Relaxed structures: IrB

Biaxial strain was applied to IrB in the (010) plane. Positive strain is tensile. The atoms and the rest of the lattice relaxed, so that the only stress is the imposed one.

IrB (Cmcm), relaxed in r2SCAN (our DFT code):
{"group": "Cmcm", "cell": {"a": 3.99, "b": 5.853, "c": 3.935}, "sites": [["B", "4c", 0, 0.3949, 0.25], ["Ir", "4c", 0, 0.2459, 0.75]]}

IrB (Cmcm), relaxed in PBEsol+D3(BJ)+SOC (our DFT code):
{"group": "Cmcm", "cell": {"a": 4.039, "b": 5.681, "c": 3.733}, "sites": [["B", "4c", 0, 0.4082, 0.25], ["Ir", "4c", 0, 0.2246, 0.75]]}

IrB (Cmcm), relaxed in HSE06 (our DFT code):
{"group": "Cmcm", "cell": {"a": 4.015, "b": 5.757, "c": 3.866}, "sites": [["B", "4c", 0, 0.3983, 0.25], ["Ir", "4c", 0, 0.2385, 0.75]]}

IrB (Cmcm), relaxed in HSEsol (our DFT code):
{"group": "Cmcm", "cell": {"a": 4.011, "b": 5.716, "c": 3.817}, "sites": [["B", "4c", 0, 0.4008, 0.25], ["Ir", "4c", 0, 0.2348, 0.75]]}

IrB (Cmcm), -1.5% biaxial strain in the (010) plane, relaxed in r2SCAN (our DFT code):
{"group": "Cmcm", "cell": {"a": 3.93, "b": 5.928, "c": 3.876}, "sites": [["B", "4c", 0, 0.3984, 0.25], ["Ir", "4c", 0, 0.2462, 0.75]]}

IrB (Cmcm), -1.5% biaxial strain in the (010) plane, relaxed in PBEsol (VASP):
{"group": "Cmcm", "cell": {"a": 3.978, "b": 5.816, "c": 3.772}, "sites": [["B", "4c", 0, 0.4075, 0.25], ["Ir", "4c", 0, 0.2303, 0.75]]}

IrB (Cmcm), -1.5% biaxial strain in the (010) plane, relaxed in PBEsol+D3(BJ)+SOC (our DFT code):
{"group": "Cmcm", "cell": {"a": 3.979, "b": 5.73, "c": 3.674}, "sites": [["B", "4c", 0, 0.4142, 0.25], ["Ir", "4c", 0, 0.2203, 0.75]]}

IrB (Cmcm), -1.5% biaxial strain in the (010) plane, relaxed in HSE06 (our DFT code):
{"group": "Cmcm", "cell": {"a": 3.954, "b": 5.807, "c": 3.808}, "sites": [["B", "4c", 0, 0.4028, 0.25], ["Ir", "4c", 0, 0.2365, 0.75]]}

IrB (Cmcm), -1.5% biaxial strain in the (010) plane, relaxed in HSEsol (our DFT code):
{"group": "Cmcm", "cell": {"a": 3.951, "b": 5.764, "c": 3.759}, "sites": [["B", "4c", 0, 0.406, 0.25], ["Ir", "4c", 0, 0.2318, 0.75]]}

IrB (Cmcm), +1.5% biaxial strain in the (010) plane, relaxed in r2SCAN (our DFT code):
{"group": "Cmcm", "cell": {"a": 4.049, "b": 5.782, "c": 3.994}, "sites": [["B", "4c", 0, 0.3913, 0.25], ["Ir", "4c", 0, 0.246, 0.75]]}

IrB (Cmcm), +1.5% biaxial strain in the (010) plane, relaxed in PBEsol (VASP):
{"group": "Cmcm", "cell": {"a": 4.099, "b": 5.714, "c": 3.886}, "sites": [["B", "4c", 0, 0.3985, 0.25], ["Ir", "4c", 0, 0.2348, 0.75]]}

IrB (Cmcm), +1.5% biaxial strain in the (010) plane, relaxed in PBEsol+D3(BJ)+SOC (our DFT code):
{"group": "Cmcm", "cell": {"a": 4.1, "b": 5.635, "c": 3.786}, "sites": [["B", "4c", 0, 0.4037, 0.25], ["Ir", "4c", 0, 0.2271, 0.75]]}

IrB (Cmcm), +1.5% biaxial strain in the (010) plane, relaxed in HSE06 (our DFT code):
{"group": "Cmcm", "cell": {"a": 4.075, "b": 5.705, "c": 3.924}, "sites": [["B", "4c", 0, 0.3946, 0.25], ["Ir", "4c", 0, 0.2398, 0.75]]}

IrB (Cmcm), +1.5% biaxial strain in the (010) plane, relaxed in HSEsol (our DFT code):
{"group": "Cmcm", "cell": {"a": 4.072, "b": 5.666, "c": 3.874}, "sites": [["B", "4c", 0, 0.3968, 0.25], ["Ir", "4c", 0, 0.2366, 0.75]]}

IrB (Cmcm), +3% biaxial strain in the (010) plane, relaxed in r2SCAN (our DFT code):
{"group": "Cmcm", "cell": {"a": 4.109, "b": 5.717, "c": 4.053}, "sites": [["B", "4c", 0, 0.388, 0.25], ["Ir", "4c", 0, 0.2462, 0.75]]}

IrB (Cmcm), +3% biaxial strain in the (010) plane, relaxed in PBEsol (VASP):
{"group": "Cmcm", "cell": {"a": 4.159, "b": 5.66, "c": 3.944}, "sites": [["B", "4c", 0, 0.3945, 0.25], ["Ir", "4c", 0, 0.2364, 0.75]]}

IrB (Cmcm), +3% biaxial strain in the (010) plane, relaxed in PBEsol+D3(BJ)+SOC (our DFT code):
{"group": "Cmcm", "cell": {"a": 4.16, "b": 5.58, "c": 3.842}, "sites": [["B", "4c", 0, 0.3992, 0.25], ["Ir", "4c", 0, 0.229, 0.75]]}

IrB (Cmcm), +3% biaxial strain in the (010) plane, relaxed in HSE06 (our DFT code):
{"group": "Cmcm", "cell": {"a": 4.135, "b": 5.652, "c": 3.982}, "sites": [["B", "4c", 0, 0.3912, 0.25], ["Ir", "4c", 0, 0.2407, 0.75]]}

IrB (Cmcm), +3% biaxial strain in the (010) plane, relaxed in HSEsol (our DFT code):
{"group": "Cmcm", "cell": {"a": 4.132, "b": 5.614, "c": 3.931}, "sites": [["B", "4c", 0, 0.3932, 0.25], ["Ir", "4c", 0, 0.2377, 0.75]]}

IrB (Cmcm), +3% biaxial strain in the (010) plane, other dimensions held, relaxed in r2SCAN (our DFT code):
{"group": "Cmcm", "cell": {"a": 4.109, "b": 5.853, "c": 4.053}, "sites": [["B", "4c", 0, 0.388, 0.25], ["Ir", "4c", 0, 0.2506, 0.75]]}

IrB (Cmcm), +3% biaxial strain in the (010) plane, other dimensions held, relaxed in PBEsol (VASP):
{"group": "Cmcm", "cell": {"a": 4.159, "b": 5.77, "c": 3.944}, "sites": [["B", "4c", 0, 0.3945, 0.25], ["Ir", "4c", 0, 0.2402, 0.75]]}

IrB (Cmcm), +3% biaxial strain in the (010) plane, other dimensions held, relaxed in PBEsol+D3(BJ)+SOC (our DFT code):
{"group": "Cmcm", "cell": {"a": 4.16, "b": 5.683, "c": 3.842}, "sites": [["B", "4c", 0, 0.3994, 0.25], ["Ir", "4c", 0, 0.2326, 0.75]]}

IrB (Cmcm), +3% biaxial strain in the (010) plane, other dimensions held, relaxed in HSE06 (our DFT code):
{"group": "Cmcm", "cell": {"a": 4.135, "b": 5.756, "c": 3.982}, "sites": [["B", "4c", 0, 0.3913, 0.25], ["Ir", "4c", 0, 0.2442, 0.75]]}

IrB (Cmcm), +3% biaxial strain in the (010) plane, other dimensions held, relaxed in HSEsol (our DFT code):
{"group": "Cmcm", "cell": {"a": 4.132, "b": 5.716, "c": 3.931}, "sites": [["B", "4c", 0, 0.3933, 0.25], ["Ir", "4c", 0, 0.2411, 0.75]]}
